Relaxed structures: CoPd7Pt

In CoPd7Pt, the spins of the Co atoms were started parallel, alternating in sign from one plane of Co to the next, or absent. Indices refer to the conventional cell of the ordered crystal (Imm2). On the tetragonal axes of the simpler crystal in which Pd and Pt aren't told apart, (001) is of the type {100} and (110) is of the type {101}. The atoms, the lattice and the sizes of the moments relaxed in each state.

CoPd7Pt (Imm2), spins ferromagnetic, relaxed in PBEsol (VASP):
{"group": "Imm2", "cell": {"a": 3.831, "b": 8.171, "c": 8.178}, "sites": [["Co", "2a", 0, 0, 0.002], ["Pd", "2a", 0, 0, 0.6704], ["Pd", "4d", 0, 0.33, 0.9996], ["Pd", "4d", 0, 0.3366, 0.6629], ["Pd", "4d", 0, 0.3374, 0.337], ["Pt", "2a", 0, 0, 0.3288]]}

CoPd7Pt (Imm2), spins alternating (001) planes, relaxed in PBEsol (VASP):
{"group": "Imm2", "cell": {"a": 3.822, "b": 8.175, "c": 8.187}, "sites": [["Co", "2a", 0, 0, 0.0019], ["Pd", "2a", 0, 0, 0.6702], ["Pd", "4d", 0, 0.33, 0.9996], ["Pd", "4d", 0, 0.3365, 0.6629], ["Pd", "4d", 0, 0.3374, 0.3369], ["Pt", "2a", 0, 0, 0.329]]}

CoPd7Pt (Imm2), spins alternating (110) planes, relaxed in PBEsol (VASP):
{"group": "Imm2", "cell": {"a": 3.836, "b": 8.157, "c": 8.175}, "sites": [["Co", "2a", 0, 0, 0.0018], ["Pd", "2a", 0, 0, 0.67], ["Pd", "4d", 0, 0.3301, 0.9997], ["Pd", "4d", 0, 0.3365, 0.6629], ["Pd", "4d", 0, 0.3372, 0.3369], ["Pt", "2a", 0, 0, 0.3292]]}

CoPd7Pt (Imm2), no spin, relaxed in PBEsol (VASP):
{"group": "Imm2", "cell": {"a": 3.833, "b": 8.143, "c": 8.14}, "sites": [["Co", "2a", 0, 0, 0.0026], ["Pd", "2a", 0, 0, 0.6704], ["Pd", "4d", 0, 0.3298, 0.9995], ["Pd", "4d", 0, 0.3365, 0.663], ["Pd", "4d", 0, 0.3373, 0.3369], ["Pt", "2a", 0, 0, 0.3283]]}
